Tetragonal Sr2MgPb2O7 from first principles

Sr2MgPb2O7 was built from Sr2MgGe2O7 (P-421m) by replacing Ge by Pb.

Method
VASP relaxed the cell in r2SCAN, with PBE PAW potentials (O, Mg, Sr_sv, Pb_d), a 520 eV cutoff, Gaussian smearing of 0.02 eV. That geometry also served for the hybrid HSE03 (VASP). A copy was also relaxed with PBEsol (VASP) and the machine-learned potential SevenNet-0.

Computing times, on virtual CPUs of a shared server
Method | k-points | One run
r2SCAN (VASP) | 3×3×4 | not given
r2SCAN (GPAW) | 3×3×4 | 37 min on 8 CPUs
PBEsol (VASP) | 3×3×4 | not given
LAK (VASP) | 3×3×4 | not given
HSE03 (VASP) | 2×2×2 | not given
SevenNet-0 | n/a | under 1 s on 1 CPU
One run is the wall time to compute the 24-atom cell from scratch, at fixed geometry with those k-points, plus any analysis of its bands, orbitals and charges, which differs between methods.

A machine-learned potential finds that this structure, once disturbed, distorts and gains at least 24 meV per atom. Spin-orbit coupling is left out of the properties listed below, though the crystal holds Pb.

Structure
The crystal is tetragonal, P-421m (No. 113), with a = 8.500 Å, c = 5.779 Å. Its sites are O 2c (0, 1/2, 0.201), 8f (0.145, 0.107, 0.797), 4e (0.365, 0.135, 0.333); Mg 2a (0, 0, 0); Pb 4e (0.153, 0.653, 0.017); Sr 4e (0.161, 0.339, 0.519). Sr has 6 O at 2.55 to 2.67 Å; Mg has 4 O at 1.93 Å; Pb has 4 O at 2.04 to 2.13 Å.

Properties
Property | r2SCAN | HSE03 | PBEsol | SevenNet-0
Band gap (eV) | 1.79 | 2.61 | 1.33 | n/a
Formation energy (eV/atom) | −1.971 | n/a | −1.829 | −1.811
Volume per atom (Å³) | 17.40 | n/a | 17.26 | 18.02
Harmonic-mean electron mass (m_e) | 0.421 | n/a | 0.369 | n/a

In r2SCAN the gap is direct; the valence edge is mainly O p; the conduction edge is mainly O p and Pb s.

Stability
At 0 K, SevenNet-0 finds it unstable, with imaginary vibration at the zone centre (down to 73i cm⁻¹).